Relaxed structures: SiGe2C

In SiGe2C, one Si atom in 8 was replaced by Ga or In. All runs used one cell of 32 atoms, in which the atoms and the lattice relaxed.

Ga substituting for Si in SiGe2C (P-4m2), 1 in 8, relaxed in PBEsol (GPAW):
{"group": "I-42m", "cell": {"a": 10.03, "c": 10.466}, "sites": [["C", "16j", 0.0004, 0.2514, 0.2528], ["Ga", "2a", 0, 0, 0], ["Ge", "8i", 0.1241, 0.1241, 0.1515], ["Ge", "8i", 0.1265, 0.1265, 0.6441], ["Ge", "16j", 0.1232, 0.3744, 0.8554], ["Si", "2b", 0, 0, 0.5], ["Si", "4c", 0, 0.5, 0], ["Si", "8i", 0.2468, 0.2468, 0.9996]]}

In substituting for Si in SiGe2C (P-4m2), 1 in 8, relaxed in PBEsol (GPAW):
{"group": "I-42m", "cell": {"a": 10.049, "c": 10.553}, "sites": [["C", "16j", 0.0006, 0.2533, 0.2565], ["Ge", "8i", 0.1276, 0.1276, 0.6418], ["Ge", "8i", 0.1285, 0.1285, 0.1614], ["Ge", "16j", 0.121, 0.3734, 0.8561], ["In", "2a", 0, 0, 0], ["Si", "2b", 0, 0, 0.5], ["Si", "4c", 0, 0.5, 0], ["Si", "8i", 0.2443, 0.2443, 0.9993]]}
